Relaxed structures: Zr2AuZn

In Zr2AuZn, one Zn atom in 8 was replaced by Mg or In. All runs used one cell of 32 atoms, in which the atoms and the lattice relaxed.

Zr2AuZn (I4/mmm), relaxed in r2SCAN+rVV10:
{"group": "I4/mmm", "cell": {"a": 4.252, "c": 8.249}, "sites": [["Au", "2a", 0, 0, 0], ["Zn", "2b", 0, 0, 0.5], ["Zr", "4d", 0, 0.5, 0.25]]}

Zr2AuZn (I4/mmm), relaxed in HSE06:
{"group": "I4/mmm", "cell": {"a": 4.295, "c": 8.256}, "sites": [["Au", "2a", 0, 0, 0], ["Zn", "2b", 0, 0, 0.5], ["Zr", "4d", 0, 0.5, 0.25]]}

Zr2AuZn (I4/mmm), relaxed in HSEsol:
{"group": "I4/mmm", "cell": {"a": 4.239, "c": 8.219}, "sites": [["Au", "2a", 0, 0, 0], ["Zn", "2b", 0, 0, 0.5], ["Zr", "4d", 0, 0.5, 0.25]]}

Mg substituting for Zn in Zr2AuZn (I4/mmm), 1 in 8, relaxed in r2SCAN:
{"group": "I4/mmm", "cell": {"a": 8.562, "c": 16.633}, "sites": [["Au", "4d", 0, 0.5, 0.25], ["Au", "4e", 0, 0, 0.2479], ["Au", "8h", 0.2444, 0.2444, 0], ["Mg", "2a", 0, 0, 0], ["Zn", "2b", 0, 0, 0.5], ["Zn", "4c", 0, 0.5, 0], ["Zn", "8f", 0.25, 0.25, 0.25], ["Zr", "16n", 0, 0.246, 0.3764], ["Zr", "16n", 0, 0.2574, 0.1289]]}

Mg substituting for Zn in Zr2AuZn (I4/mmm), 1 in 8, relaxed in PBEsol:
{"group": "I4/mmm", "cell": {"a": 8.431, "c": 16.623}, "sites": [["Au", "4d", 0, 0.5, 0.25], ["Au", "4e", 0, 0, 0.2486], ["Au", "8h", 0.2463, 0.2463, 0], ["Mg", "2a", 0, 0, 0], ["Zn", "2b", 0, 0, 0.5], ["Zn", "4c", 0, 0.5, 0], ["Zn", "8f", 0.25, 0.25, 0.25], ["Zr", "16n", 0, 0.2469, 0.376], ["Zr", "16n", 0, 0.2563, 0.1286]]}

Mg substituting for Zn in Zr2AuZn (I4/mmm), 1 in 8, relaxed in r2SCAN+rVV10:
{"group": "I4/mmm", "cell": {"a": 8.516, "c": 16.602}, "sites": [["Au", "4d", 0, 0.5, 0.25], ["Au", "4e", 0, 0, 0.2482], ["Au", "8h", 0.2451, 0.2451, 0], ["Mg", "2a", 0, 0, 0], ["Zn", "2b", 0, 0, 0.5], ["Zn", "4c", 0, 0.5, 0], ["Zn", "8f", 0.25, 0.25, 0.25], ["Zr", "16n", 0, 0.2463, 0.3763], ["Zr", "16n", 0, 0.2569, 0.1287]]}

Mg substituting for Zn in Zr2AuZn (I4/mmm), 1 in 8, relaxed in HSE06:
{"group": "I4/mmm", "cell": {"a": 8.606, "c": 16.586}, "sites": [["Au", "4d", 0, 0.5, 0.25], ["Au", "4e", 0, 0, 0.2472], ["Au", "8h", 0.2443, 0.2443, 0], ["Mg", "2a", 0, 0, 0], ["Zn", "2b", 0, 0, 0.5], ["Zn", "4c", 0, 0.5, 0], ["Zn", "8f", 0.25, 0.25, 0.25], ["Zr", "16n", 0, 0.2456, 0.3766], ["Zr", "16n", 0, 0.2579, 0.1289]]}

Mg substituting for Zn in Zr2AuZn (I4/mmm), 1 in 8, relaxed in HSEsol:
{"group": "I4/mmm", "cell": {"a": 8.495, "c": 16.515}, "sites": [["Au", "4d", 0, 0.5, 0.25], ["Au", "4e", 0, 0, 0.2474], ["Au", "8h", 0.2452, 0.2452, 0], ["Mg", "2a", 0, 0, 0], ["Zn", "2b", 0, 0, 0.5], ["Zn", "4c", 0, 0.5, 0], ["Zn", "8f", 0.25, 0.25, 0.25], ["Zr", "16n", 0, 0.2457, 0.3764], ["Zr", "16n", 0, 0.2577, 0.1288]]}

In substituting for Zn in Zr2AuZn (I4/mmm), 1 in 8, relaxed in r2SCAN:
{"group": "I4/mmm", "cell": {"a": 8.584, "c": 16.594}, "sites": [["Au", "4d", 0, 0.5, 0.25], ["Au", "4e", 0, 0, 0.2488], ["Au", "8h", 0.2497, 0.2497, 0], ["In", "2a", 0, 0, 0], ["Zn", "2b", 0, 0, 0.5], ["Zn", "4c", 0, 0.5, 0], ["Zn", "8f", 0.25, 0.25, 0.25], ["Zr", "16n", 0, 0.2465, 0.3759], ["Zr", "16n", 0, 0.2561, 0.1285]]}

In substituting for Zn in Zr2AuZn (I4/mmm), 1 in 8, relaxed in PBEsol:
{"group": "I4/mmm", "cell": {"a": 8.463, "c": 16.552}, "sites": [["Au", "4d", 0, 0.5, 0.25], ["Au", "4e", 0, 0, 0.2487], ["Au", "8h", 0.2497, 0.2497, 0.5], ["In", "2a", 0, 0, 0], ["Zn", "2b", 0, 0, 0.5], ["Zn", "4c", 0, 0.5, 0], ["Zn", "8f", 0.25, 0.25, 0.25], ["Zr", "16n", 0, 0.2468, 0.3756], ["Zr", "16n", 0, 0.2556, 0.1281]]}

In substituting for Zn in Zr2AuZn (I4/mmm), 1 in 8, relaxed in r2SCAN+rVV10:
{"group": "I4/mmm", "cell": {"a": 8.539, "c": 16.562}, "sites": [["Au", "4d", 0, 0.5, 0.25], ["Au", "4e", 0, 0, 0.2488], ["Au", "8h", 0.2496, 0.2496, 0], ["In", "2a", 0, 0, 0], ["Zn", "2b", 0, 0, 0.5], ["Zn", "4c", 0, 0.5, 0], ["Zn", "8f", 0.25, 0.25, 0.25], ["Zr", "16n", 0, 0.2465, 0.3758], ["Zr", "16n", 0, 0.256, 0.1284]]}

In substituting for Zn in Zr2AuZn (I4/mmm), 1 in 8, relaxed in HSE06:
{"group": "I4/mmm", "cell": {"a": 8.625, "c": 16.556}, "sites": [["Au", "4d", 0, 0.5, 0.25], ["Au", "4e", 0, 0, 0.249], ["Au", "8h", 0.249, 0.249, 0], ["In", "2a", 0, 0, 0], ["Zn", "2b", 0, 0, 0.5], ["Zn", "4c", 0, 0.5, 0], ["Zn", "8f", 0.25, 0.25, 0.25], ["Zr", "16n", 0, 0.2461, 0.3763], ["Zr", "16n", 0, 0.2561, 0.1287]]}

In substituting for Zn in Zr2AuZn (I4/mmm), 1 in 8, relaxed in HSEsol:
{"group": "I4/mmm", "cell": {"a": 8.517, "c": 16.471}, "sites": [["Au", "4d", 0, 0.5, 0.25], ["Au", "4e", 0, 0, 0.2487], ["Au", "8h", 0.2491, 0.2491, 0], ["In", "2a", 0, 0, 0], ["Zn", "2b", 0, 0, 0.5], ["Zn", "4c", 0, 0.5, 0], ["Zn", "8f", 0.25, 0.25, 0.25], ["Zr", "16n", 0, 0.2461, 0.3761], ["Zr", "16n", 0, 0.2562, 0.1285]]}
